Computed properties of SrLaAuGe (F-43m)

The starting structure is a calculated one from the Alexandria database (agm001287930).

How was it computed?
Our DFT code relaxed the cell in r2SCAN, with our DFT code's soft PAW datasets, plane waves to 500 eV, Gaussian smearing of 0.1 eV. A copy was also relaxed with PBEsol (our DFT code) and the machine-learned potential PET-OMat-S.

Computing times, on virtual CPUs of a shared AMD EPYC server
Method | k-points | One run
r2SCAN (our DFT code) | 9×9×9 | 43 s on 1 CPU
r2SCAN (VASP) | 9×9×9 | not given
PBEsol (our DFT code) | 9×9×9 | 28 s on 1 CPU
r2SCAN+SOC (our DFT code) | 9×9×9 | 64 s on 1 CPU
HSE06 (our DFT code) | 9×9×9 | 2.2 min on 8 CPUs
HISS+SOC (our DFT code) | 9×9×9 | 8.9 min on 16 CPUs
PET-OMat-S | n/a | under 1 s on 1 CPU
One run is the wall time to compute the 4-atom cell from scratch, at fixed geometry with those k-points, plus any analysis of its bands, orbitals and charges, which differs between methods.

The Fermi velocity is from interpolated bands, which at times puts it 10 to 20% too low. The density of states is a broadened average over interpolated bands, and can be 20% or more from the value at the Fermi level itself.

Where are the atoms?
The crystal is cubic (F-43m). Its primitive cell in extended XYZ format, in Å:
4
Lattice="0 3.7917 3.7917 3.7917 0 3.7917 3.7917 3.7917 0" pbc="T T T"
Ge 1.896 1.896 1.896
Sr 0 0 0
La 3.792 3.792 3.792
Au 5.688 5.688 5.688

What does the calculation predict?
Formation energy (eV/atom): r2SCAN gives −0.817, PBEsol gives −0.714, PET-OMat-S gives −0.731
Volume per atom (Å³): r2SCAN gives 27.26, PBEsol gives 26.16, PET-OMat-S gives 27.66
Bulk modulus (GPa): PBEsol gives 59, PET-OMat-S gives 49
Density of states at E_F (states/eV per atom): r2SCAN gives 0.10, PBEsol gives 0.17
Shear modulus (GPa): PBEsol gives 29, PET-OMat-S gives 24
Debye temperature from elasticity (K): PBEsol gives 213, PET-OMat-S gives 197
Highest phonon at Γ (cm⁻¹): PBEsol gives 136, PET-OMat-S gives 125
Mean Fermi velocity (10⁵ m/s): PBEsol gives 3.7

It has no band gap in r2SCAN. It has none in HSE06 or HISS+SOC either.

What is known of its stability?
At 0 K, PBEsol finds no imaginary vibration at the zone centre.